Relaxed structures: IrPt2

In IrPt2, every Pt atom was replaced by Ru or Au. Each began in the structure of IrPt2, and the atoms and the lattice relaxed within its symmetry.

IrPt2 (I4/mmm), relaxed in r2SCAN (our DFT code):
{"group": "I4/mmm", "cell": {"a": 2.766, "c": 11.718}, "sites": [["Ir", "2a", 0, 0, 0], ["Pt", "4e", 0, 0, 0.3369]]}

IrPt2 (I4/mmm), relaxed in PBEsol (our DFT code):
{"group": "I4/mmm", "cell": {"a": 2.75, "c": 11.673}, "sites": [["Ir", "2a", 0, 0, 0], ["Pt", "4e", 0, 0, 0.3366]]}

IrPt2 (I4/mmm), relaxed in optB88-vdW (VASP):
{"group": "I4/mmm", "cell": {"a": 2.794, "c": 11.834}, "sites": [["Ir", "2a", 0, 0, 0], ["Pt", "4e", 0, 0, 0.3366]]}

IrPt2 (I4/mmm), relaxed in MS0 (VASP):
{"group": "I4/mmm", "cell": {"a": 2.731, "c": 11.583}, "sites": [["Ir", "2a", 0, 0, 0], ["Pt", "4e", 0, 0, 0.3366]]}

IrPt2 (I4/mmm), relaxed in MS2 (GPAW):
{"group": "I4/mmm", "cell": {"a": 2.745, "c": 11.635}, "sites": [["Ir", "2a", 0, 0, 0], ["Pt", "4e", 0, 0, 0.3367]]}

IrRu2 (I4/mmm), relaxed in r2SCAN (our DFT code):
{"group": "I4/mmm", "cell": {"a": 2.689, "c": 11.416}, "sites": [["Ir", "2a", 0, 0, 0], ["Ru", "4e", 0, 0, 0.3312]]}

IrRu2 (I4/mmm), relaxed in PBEsol (our DFT code):
{"group": "I4/mmm", "cell": {"a": 2.678, "c": 11.364}, "sites": [["Ir", "2a", 0, 0, 0], ["Ru", "4e", 0, 0, 0.3312]]}

IrRu2 (I4/mmm), relaxed in optB88-vdW (VASP):
{"group": "I4/mmm", "cell": {"a": 2.71, "c": 11.499}, "sites": [["Ir", "2a", 0, 0, 0], ["Ru", "4e", 0, 0, 0.3307]]}

IrRu2 (I4/mmm), relaxed in MS0 (VASP):
{"group": "I4/mmm", "cell": {"a": 2.672, "c": 11.362}, "sites": [["Ir", "2a", 0, 0, 0], ["Ru", "4e", 0, 0, 0.3321]]}

IrRu2 (I4/mmm), relaxed in MS2 (GPAW):
{"group": "I4/mmm", "cell": {"a": 2.676, "c": 11.371}, "sites": [["Ir", "2a", 0, 0, 0], ["Ru", "4e", 0, 0, 0.3318]]}

IrAu2 (I4/mmm), spin-polarized, relaxed in r2SCAN (our DFT code):
{"group": "I4/mmm", "cell": {"a": 2.793, "c": 12.621}, "sites": [["Au", "4e", 0, 0, 0.3377], ["Ir", "2a", 0, 0, 0]]}

IrAu2 (I4/mmm), spin-polarized, relaxed in PBEsol (our DFT code):
{"group": "I4/mmm", "cell": {"a": 2.773, "c": 12.472}, "sites": [["Au", "4e", 0, 0, 0.3373], ["Ir", "2a", 0, 0, 0]]}

IrAu2 (I4/mmm), spin-polarized, relaxed in optB88-vdW (VASP):
{"group": "I4/mmm", "cell": {"a": 2.809, "c": 12.803}, "sites": [["Au", "4e", 0, 0, 0.3374], ["Ir", "2a", 0, 0, 0]]}

IrAu2 (I4/mmm), spin-polarized, relaxed in MS0 (VASP):
{"group": "I4/mmm", "cell": {"a": 2.767, "c": 12.311}, "sites": [["Au", "4e", 0, 0, 0.3376], ["Ir", "2a", 0, 0, 0]]}

IrAu2 (I4/mmm), spin-polarized, relaxed in MS2 (GPAW):
{"group": "I4/mmm", "cell": {"a": 2.784, "c": 12.42}, "sites": [["Au", "4e", 0, 0, 0.3376], ["Ir", "2a", 0, 0, 0]]}

IrRu2 (I4/mmm), held on the lattice of IrPt2, relaxed in r2SCAN (our DFT code):
{"group": "I4/mmm", "cell": {"a": 2.766, "c": 11.718}, "sites": [["Ir", "2a", 0, 0, 0], ["Ru", "4e", 0, 0, 0.331]]}

IrRu2 (I4/mmm), held on the lattice of IrPt2, relaxed in PBEsol (our DFT code):
{"group": "I4/mmm", "cell": {"a": 2.75, "c": 11.673}, "sites": [["Ir", "2a", 0, 0, 0], ["Ru", "4e", 0, 0, 0.3311]]}

IrRu2 (I4/mmm), held on the lattice of IrPt2, relaxed in optB88-vdW (VASP):
{"group": "I4/mmm", "cell": {"a": 2.794, "c": 11.834}, "sites": [["Ir", "2a", 0, 0, 0], ["Ru", "4e", 0, 0, 0.3303]]}

IrRu2 (I4/mmm), held on the lattice of IrPt2, relaxed in MS0 (VASP):
{"group": "I4/mmm", "cell": {"a": 2.731, "c": 11.583}, "sites": [["Ir", "2a", 0, 0, 0], ["Ru", "4e", 0, 0, 0.3322]]}
